Relaxed structures: Sm3AlC

In Sm3AlC, one Al atom in 8 was replaced by Si or Sn. All runs used one cell of 40 atoms, in which the atoms and the lattice relaxed.

Sm3AlC (Pm-3m), spin-polarized, relaxed in PBEsol:
{"group": "Pm-3m", "cell": {"a": 4.939}, "sites": [["Al", "1a", 0, 0, 0], ["C", "1b", 0.5, 0.5, 0.5], ["Sm", "3c", 0, 0.5, 0.5]]}

Sm3AlC (Pm-3m), spin-polarized, relaxed in r2SCAN:
{"group": "Pm-3m", "cell": {"a": 5.05}, "sites": [["Al", "1a", 0, 0, 0], ["C", "1b", 0.5, 0.5, 0.5], ["Sm", "3c", 0, 0.5, 0.5]]}

Sm3AlC (Pm-3m), spin-polarized, relaxed in HISS:
{"group": "Pm-3m", "cell": {"a": 5.005}, "sites": [["Al", "1a", 0, 0, 0], ["C", "1b", 0.5, 0.5, 0.5], ["Sm", "3c", 0, 0.5, 0.5]]}

Sm3AlC (Pm-3m), spin-polarized, relaxed in HSE06:
{"group": "Pm-3m", "cell": {"a": 5.006}, "sites": [["Al", "1a", 0, 0, 0], ["C", "1b", 0.5, 0.5, 0.5], ["Sm", "3c", 0, 0.5, 0.5]]}

Si substituting for Al in Sm3AlC (Pm-3m), 1 in 8, spin-polarized, relaxed in PBEsol:
{"group": "Pm-3m", "cell": {"a": 9.855}, "sites": [["Al", "1b", 0.5, 0.5, 0.5], ["Al", "3c", 0, 0.5, 0.5], ["Al", "3d", 0, 0, 0.5], ["C", "8g", 0.2502, 0.2502, 0.2502], ["Si", "1a", 0, 0, 0], ["Sm", "12i", 0, 0.2464, 0.2464], ["Sm", "12j", 0.2491, 0.2491, 0.5]]}

Si substituting for Al in Sm3AlC (Pm-3m), 1 in 8, spin-polarized, relaxed in r2SCAN:
{"group": "Pm-3m", "cell": {"a": 10.079}, "sites": [["Al", "1b", 0.5, 0.5, 0.5], ["Al", "3c", 0, 0.5, 0.5], ["Al", "3d", 0, 0, 0.5], ["C", "8g", 0.2497, 0.2497, 0.2497], ["Si", "1a", 0, 0, 0], ["Sm", "12i", 0, 0.2467, 0.2467], ["Sm", "12j", 0.2489, 0.2489, 0.5]]}

Si substituting for Al in Sm3AlC (Pm-3m), 1 in 8, spin-polarized, relaxed in HISS:
{"group": "Pm-3m", "cell": {"a": 9.982}, "sites": [["Al", "1b", 0.5, 0.5, 0.5], ["Al", "3c", 0, 0.5, 0.5], ["Al", "3d", 0, 0, 0.5], ["C", "8g", 0.2492, 0.2492, 0.2492], ["Si", "1a", 0, 0, 0], ["Sm", "12i", 0, 0.2492, 0.2492], ["Sm", "12j", 0.2496, 0.2496, 0.5]]}

Si substituting for Al in Sm3AlC (Pm-3m), 1 in 8, spin-polarized, relaxed in HSE06:
{"group": "Pm-3m", "cell": {"a": 9.988}, "sites": [["Al", "1b", 0.5, 0.5, 0.5], ["Al", "3c", 0, 0.5, 0.5], ["Al", "3d", 0, 0, 0.5], ["C", "8g", 0.2492, 0.2492, 0.2492], ["Si", "1a", 0, 0, 0], ["Sm", "12i", 0, 0.2489, 0.2489], ["Sm", "12j", 0.2496, 0.2496, 0.5]]}

Sn substituting for Al in Sm3AlC (Pm-3m), 1 in 8, spin-polarized, relaxed in PBEsol:
{"group": "Pm-3m", "cell": {"a": 9.884}, "sites": [["Al", "1b", 0.5, 0.5, 0.5], ["Al", "3c", 0, 0.5, 0.5], ["Al", "3d", 0, 0, 0.5], ["C", "8g", 0.2497, 0.2497, 0.2497], ["Sm", "12i", 0, 0.2502, 0.2502], ["Sm", "12j", 0.2502, 0.2502, 0.5], ["Sn", "1a", 0, 0, 0]]}

Sn substituting for Al in Sm3AlC (Pm-3m), 1 in 8, spin-polarized, relaxed in r2SCAN:
{"group": "Pm-3m", "cell": {"a": 10.111}, "sites": [["Al", "1b", 0.5, 0.5, 0.5], ["Al", "3c", 0, 0.5, 0.5], ["Al", "3d", 0, 0, 0.5], ["C", "8g", 0.2498, 0.2498, 0.2498], ["Sm", "12i", 0, 0.2494, 0.2494], ["Sm", "12j", 0.2492, 0.2492, 0.5], ["Sn", "1a", 0, 0, 0]]}

Sn substituting for Al in Sm3AlC (Pm-3m), 1 in 8, spin-polarized, relaxed in HISS:
{"group": "Pm-3m", "cell": {"a": 10.004}, "sites": [["Al", "1b", 0.5, 0.5, 0.5], ["Al", "3c", 0, 0.5, 0.5], ["Al", "3d", 0, 0, 0.5], ["C", "8g", 0.2495, 0.2495, 0.2495], ["Sm", "12i", 0, 0.2515, 0.2515], ["Sm", "12j", 0.2502, 0.2502, 0.5], ["Sn", "1a", 0, 0, 0]]}

Sn substituting for Al in Sm3AlC (Pm-3m), 1 in 8, spin-polarized, relaxed in HSE06:
{"group": "Pm-3m", "cell": {"a": 10.01}, "sites": [["Al", "1b", 0.5, 0.5, 0.5], ["Al", "3c", 0, 0.5, 0.5], ["Al", "3d", 0, 0, 0.5], ["C", "8g", 0.2495, 0.2495, 0.2495], ["Sm", "12i", 0, 0.2513, 0.2513], ["Sm", "12j", 0.2501, 0.2501, 0.5], ["Sn", "1a", 0, 0, 0]]}
